Relaxed structures: AlB3N4

In AlB3N4, every Al atom was replaced by Sc, In or Sb. Each began in the structure of AlB3N4, and the atoms and the lattice relaxed within its symmetry.

AlB3N4 (P-6m2), unstable to distortion according to a learned potential, relaxed in rev-vdW-DF2 (VASP):
{"group": "P-6m2", "cell": {"a": 2.71, "c": 13.492}, "sites": [["Al", "1a", 0, 0, 0], ["B", "1b", 0, 0, 0.5], ["B", "2g", 0, 0, 0.2552], ["N", "1c", "1/3", "2/3", 0], ["N", "1d", "1/3", "2/3", 0.5], ["N", "2i", "2/3", "1/3", 0.2553]]}

ScB3N4 (P-6m2), unstable to distortion according to a learned potential, relaxed in rev-vdW-DF2 (VASP):
{"group": "P-6m2", "cell": {"a": 2.869, "c": 12.084}, "sites": [["B", "1b", 0, 0, 0.5], ["B", "2g", 0, 0, 0.2562], ["N", "1c", "1/3", "2/3", 0], ["N", "1d", "1/3", "2/3", 0.5], ["N", "2i", "2/3", "1/3", 0.2518], ["Sc", "1a", 0, 0, 0]]}

SbB3N4 (P-6m2), held on the lattice of AlB3N4, relaxed in rev-vdW-DF2 (VASP):
{"group": "P-6m2", "cell": {"a": 2.71, "c": 13.492}, "sites": [["B", "1b", 0, 0, 0.5], ["B", "2g", 0, 0, 0.2491], ["N", "1c", "1/3", "2/3", 0], ["N", "1d", "1/3", "2/3", 0.5], ["N", "2i", "2/3", "1/3", 0.2513], ["Sb", "1a", 0, 0, 0]]}
